Crystal record: MoAsP (P2/c)

This crystal was modelled from NbP2 (C2/m) by making a 2 + 2 superlattice of P and As (010) planes, then replacing Nb by Mo.

The geometry is from r2SCAN (VASP, 450 eV cutoff) under symmetry constraints. Values from PBEsol (GPAW) and the machine-learned potential PET-MAD-S 1.6 follow a separate relaxation.

Computing times, on virtual CPUs of a shared Intel Xeon server
Method | k-points | One run
r2SCAN (VASP) | 5×4×4 | not given
PBEsol (GPAW) | 5×4×4 | 5 min on 8 CPUs
HSE06 (VASP) | 3×2×2 | not given
PET-MAD-S 1.6 | n/a | under 1 s on 1 CPU
One run is the wall time to compute the 24-atom cell from scratch, at fixed geometry with those k-points, plus any analysis of its bands, orbitals and charges, which differs between methods.

The formation energy's elemental references include orthorhombic P. The density of states is a broadened average over interpolated bands, and can be 20% or more from the value at the Fermi level itself.

Formation energy (eV/atom): r2SCAN gives −0.380, PBEsol gives −0.447, PET-MAD-S 1.6 gives −0.399
Volume per atom (Å³): r2SCAN gives 15.87, PBEsol gives 15.51, PET-MAD-S 1.6 gives 16.02
Bulk modulus (GPa): PET-MAD-S 1.6 gives 136
Density of states within 0.4 eV of E_F (states/eV per atom): r2SCAN gives 0.35, PBEsol gives 0.36

It has no band gap in r2SCAN, and the states at the Fermi level are mainly Mo d.

At 0 K, PET-MAD-S 1.6 finds no imaginary vibration in a supercell of 48 atoms.

The crystal is monoclinic, P2/c (No. 13), with a = 7.566 Å, b = 6.579 Å, c = 8.763 Å, β = 119.2°. Its sites are As 4g (0.465, 0.371, 0.102), 4g (0.106, 0.627, 0.155); P 4g (0.473, 0.120, 0.611), 4g (0.096, 0.123, 0.149); Mo 4g (0.203, 0.359, 0.406), 4g (0.204, 0.109, 0.907).